Computed properties of Pb4Si7C (Pm)

Pb4Si7C was modelled from Sn4Si7C (Pm; itself made from Si by substitution) by replacing Sn by Pb.

r2SCAN: meta-GGA DFT (VASP), gave the structure
HSE06: hybrid DFT (VASP), at the r2SCAN geometry
PBEsol: plane-wave DFT (VASP), relaxed for itself

Computing times, on virtual CPUs of a shared Intel Xeon server
Method | k-points | One run
r2SCAN (VASP) | 5×8×3 | not given
r2SCAN (GPAW) | 5×8×3 | 4.3 min on 8 CPUs
PBEsol (VASP) | 5×8×3 | not given
HSE06 (VASP) | 6×10×4 | not given
One run is the wall time to compute the 12-atom cell from scratch, at fixed geometry with those k-points, plus any analysis of its bands, orbitals and charges, which differs between methods. HSE06 (VASP) takes its exact exchange from every second k-point along each axis.

An atom moved by 1.1 Å as the cell relaxed, so its bonds may not be those that it was built with. The cell's proportions changed by 71% as it relaxed. A machine-learned potential finds that this structure, once disturbed, distorts and gains at least 43 meV per atom. The formation energy's elemental references include diamond-cubic C. HSE06 tends to make a metal's bands too wide and its moments too large, so a GGA is often nearer to measurement. The density of states is a broadened average over interpolated bands, and can be 20% or more from the value at the Fermi level itself.

data_Pb4Si7C
_symmetry_space_group_name_H-M 'Pm'
_symmetry_Int_Tables_number 6
_cell_length_a 8.955
_cell_length_b 3.249
_cell_length_c 9.853
_cell_angle_alpha 90
_cell_angle_beta 98.59
_cell_angle_gamma 90
loop_
_atom_site_label
_atom_site_fract_x
_atom_site_fract_y
_atom_site_fract_z
C1 0.0653 0 0.7404
Si1 0.7754 0 0.9444
Si2 0.8563 0 0.729
Si3 0.5193 0 0.9513
Si4 0.405 0.5 0.8047
Si5 0.4153 0.5 0.5726
Si6 0.1622 0.5 0.0636
Si7 0.1491 0.5 0.8217
Pb1 0.4035 0 0.197
Pb2 0.1442 0 0.5023
Pb3 0.705 0.5 0.5006
Pb4 0.8993 0.5 0.1726

At 0 K, the machine-learned potential PET-OMAD-S finds almost no stiffness against one strain. In r2SCAN it is unstable against its elements.

Method | Formation energy (eV/atom) | Volume per atom (Å³) | Density of states within 0.4 eV of E_F (states/eV per atom)
r2SCAN | 0.379 | 23.62 | 0.21
HSE06 | n/a | n/a | 0.16
PBEsol | 0.367 | 22.49 | 0.28

It has no band gap in r2SCAN, and the states at the Fermi level are mainly Si p and Pb p. It has none in HSE06 either.